Computed properties of SnPbSi (P3m1)

SnPbSi was derived from SnGeSi (P3m1; itself made from Si by substitution) by replacing Ge by Pb.

How was it computed?
We optimised the atoms and lattice with plane-wave PBEsol in VASP, keeping the symmetry. For comparison we relaxed it with the machine-learned potential PET-OMAD-S.

Computing times, on virtual CPUs of a shared server
Method | k-points | One run
PBEsol (VASP) | 8×8×2 | 4.2 min on 2 CPUs
PET-OMAD-S | n/a | under 1 s on 1 CPU
One run is the wall time to compute the 12-atom cell from scratch, at fixed geometry with those k-points, plus any analysis of its bands, orbitals and charges, which differs between methods.

An atom moved by 1.1 Å as the cell relaxed, so its bonds may not be those that it was built with. The cell's proportions changed by 81% as it relaxed. A machine-learned potential finds that this structure, once disturbed, distorts and gains at least 97 meV per atom. The density of states is a broadened average over interpolated bands, and can be 20% or more from the value at the Fermi level itself.

Where are the atoms?
The crystal is trigonal (P3m1). Its primitive cell in extended XYZ format, in Å:
12
Lattice="3.4443 0 0 -1.7221 -2.9828 0 0 0 -30.9325" pbc="T T T"
Si 1.722 -0.994 -19.389
Si 0 -1.989 -10.947
Si 1.722 -0.994 -9.8
Si 0 -1.989 -1.176
Pb 0 -1.989 -24.333
Pb 1.722 -0.994 -16.554
Pb 0 -1.989 -3.998
Pb 1.722 -0.994 -7.046
Sn 1.722 -0.994 -30.294
Sn 1.722 -0.994 -27.249
Sn 0 -1.989 -21.203
Sn 0 -1.989 -13.606

What does the calculation predict?
Property | PBEsol | PET-OMAD-S
Formation energy (eV/atom) | 0.249 | 0.266
Volume per atom (Å³) | 26.48 | 26.26
Density of states within 0.4 eV of E_F (states/eV per atom) | 0.45 | n/a

It has no band gap in PBEsol, and the states at the Fermi level are mainly Pb p, Sn p and Si p. Local-orbital PBE in the program SIESTA disagrees on the volume per atom, giving 28.40 Å³.

What is known of its stability?
At 0 K, PET-OMAD-S finds a vibration that is very soft or unstable. In PBEsol it is unstable against its elements.